Computed properties of TiMnGa2 (Cmmm)

The starting structure is that of TiGa (P4/mmm), with 1/2 of the Ti replaced by Mn in one ordered arrangement.

We optimised the atoms and lattice with plane-wave PBEsol in VASP, keeping the symmetry. We then ran r2SCAN (VASP) and all-electron LDA (FLEUR) on the result. For comparison we relaxed it with the machine-learned potential SevenNet-l3i5.

Computing times, on virtual CPUs of a shared server
Method | k-points | One run
PBEsol (VASP) | 9×9×11 | not given
LDA (FLEUR) | 9×9×11 | 9.7 min on 8 CPUs
r2SCAN (VASP) | 9×9×11 | not given
SevenNet-l3i5 | n/a | under 1 s on 1 CPU
One run is the wall time to compute the 8-atom cell from scratch, at fixed geometry with those k-points, plus any analysis of its bands, orbitals and charges, which differs between methods.

The density of states is a broadened average over interpolated bands, and can be 20% or more from the value at the Fermi level itself. The formation energy's elemental references include antiferromagnetic fcc Mn. Bulk TiMnGa2 was computed with parallel spins. At its relaxed geometry under PBEsol, one antiparallel start ends about 100 meV per magnetic atom higher, and no other order was tried.

Orthorhombic, Cmmm (No. 65), with a = 5.359 Å, b = 10.815 Å, c = 3.876 Å
Ti 4j (0, 0.1315, 1/2)
Mn 4j (0, 0.3811, 1/2)
Ga 4e (1/4, 1/4, 0), 4g (0.256, 0, 0)

Property | Method and value
Formation energy (eV/atom) | PBEsol gives −0.319, SevenNet-l3i5 gives −0.369
Spin moment per atom (μB) | PBEsol gives 0.55, r2SCAN gives 0.67, LDA gives 0.50
Volume per atom (Å³) | PBEsol gives 14.04, SevenNet-l3i5 gives 14.40
Bulk modulus (GPa) | SevenNet-l3i5 gives 99
Density of states at E_F (states/eV per atom) | PBEsol gives 0.65, r2SCAN gives 0.55, LDA gives 0.71

It has no band gap in PBEsol, and the states at the Fermi level are mainly Mn d and Ti d.

At 0 K, SevenNet-l3i5 finds no imaginary vibration in a supercell of 64 atoms.